Computed properties of Ti2Nb2CN3 (P4/mmm)

The starting structure is that of TiN (Fm-3m), with 1/4 of the N replaced by C and 1/2 of the Ti replaced by Nb in one ordered arrangement.

Our DFT code relaxed the cell in r2SCAN, with our DFT code's soft PAW datasets, plane waves to 500 eV, Gaussian smearing of 0.1 eV. That geometry also served for the hybrid HSE06 (our DFT code). A copy was also relaxed with PBEsol (our DFT code) and the machine-learned potential MACE-MPA-0.

Computing times, on virtual CPUs of a shared AMD EPYC server
Method | k-points | One run
r2SCAN (our DFT code) | 13×13×5 | 41 s on 1 CPU
r2SCAN (VASP) | 13×13×5 | not given
PBEsol (our DFT code) | 13×13×5 | 27 s on 1 CPU
r2SCAN+D3(BJ) (our DFT code) | 13×13×5 | 26 s on 1 CPU
HSE06 (our DFT code) | 12×12×5 | 36 s on 6 CPUs
HISS (our DFT code) | 12×12×5 | 35 s on 6 CPUs
MACE-MPA-0 | n/a | under 1 s on 1 CPU
PBEsol+DMFT (w2dynamics) | 12×12×4 | not given
One run is the wall time to compute the 8-atom cell from scratch, at fixed geometry with those k-points, plus any analysis of its bands, orbitals and charges, which differs between methods. DMFT's k-points and times are for primitive cells, which can have fewer atoms, and one run covers its bands and all the iterations of its loop.

The formation energy's elemental references include diamond-cubic C. HSE06 tends to make a metal's bands too wide and its moments too large, so a GGA is often nearer to measurement. The density of states is a broadened average over interpolated bands, and can be 20% or more from the value at the Fermi level itself.

The crystal is tetragonal (P4/mmm). Its primitive cell in POSCAR format:
Ti2Nb2CN3
1.0
3.0788 0 0
0 3.0788 0
0 0 8.6956
C N Ti Nb
1 3 2 2
Direct
0 0 0
0.5 0.5 0.2511
0 0 0.5
0.5 0.5 0.7489
0.5 0.5 0
0.5 0.5 0.5
0 0 0.7545
0 0 0.2455

At 0 K, PBEsol finds no imaginary vibration at the zone centre.

Formation energy (eV/atom): r2SCAN gives −1.370, PBEsol gives −1.359, MACE-MPA-0 gives −1.186
Volume per atom (Å³): r2SCAN gives 10.30, PBEsol gives 10.09, MACE-MPA-0 gives 10.42
Bulk modulus (GPa): PBEsol gives 311, MACE-MPA-0 gives 279
Density of states at E_F (states/eV per atom): r2SCAN gives 0.42, HSE06 gives 0.35, PBEsol gives 0.41
Shear modulus (GPa): PBEsol gives 189, MACE-MPA-0 gives 128
Debye temperature from elasticity (K): PBEsol gives 800, MACE-MPA-0 gives 667
Highest phonon at Γ (cm⁻¹): PBEsol gives 691, MACE-MPA-0 gives 616

It has no band gap in r2SCAN, and the states at the Fermi level are mainly Ti d and Nb d. It has none in HSE06 or HISS either. Dynamical mean-field theory (PBEsol+DMFT in w2dynamics; U = 3.1 eV and J = 0.48 eV on Nb d; U = 4.6 eV and J = 0.57 eV on Ti d; a static U of 6 eV on N p) describes the paramagnet at 600 K. Such results depend on U and J, and some true Mott insulators stay metals. The paramagnet is a Fermi liquid. It has a mass enhancement of 1.1 and no large unscreened d moment.